Computed properties of Nb2O3Se (P3m1)

Nb2O3Se was modelled from Nb2S3Se (P3m1; itself made from NbS2 by substitution) by replacing S by O.

How was it computed?
GPAW relaxed the cell in PBE+D3(BJ), with GPAW's PBE PAW data sets, plane waves to 800 eV, Gaussian smearing of 0.1 eV, D3(BJ) dispersion.

Computing times, on virtual CPUs of a shared server
Method | k-points | One run
PBE+D3(BJ) (GPAW) | 16×16×4 | 2.4 min on 6 CPUs
r2SCAN (VASP) | 16×16×4 | not given
One run is the wall time to compute the 6-atom cell from scratch, at fixed geometry with those k-points, plus any analysis of its bands, orbitals and charges, which differs between methods.

The density of states is a broadened average over interpolated bands, and can be 20% or more from the value at the Fermi level itself.

What does the calculation predict?
Formation energy (eV/atom): PBE+D3(BJ) gives −1.815
Volume per atom (Å³): PBE+D3(BJ) gives 14.11
Density of states at E_F (states/eV per atom): PBE+D3(BJ) gives 1.01

It has no band gap in PBE+D3(BJ), and the states at the Fermi level are mainly Nb d.

Where are the atoms?
The crystal is trigonal (P3m1). Its primitive cell in extended XYZ format, in Å:
6
Lattice="3.0587 0 0 -1.5293 2.6489 0 0 0 10.4498" pbc="T T T"
O 1.529 0.883 9.147
O 0 1.766 1.15
O 1.529 0.883 6.821
Se 0 1.766 4.055
Nb 0 0 7.993
Nb 0 0 2.185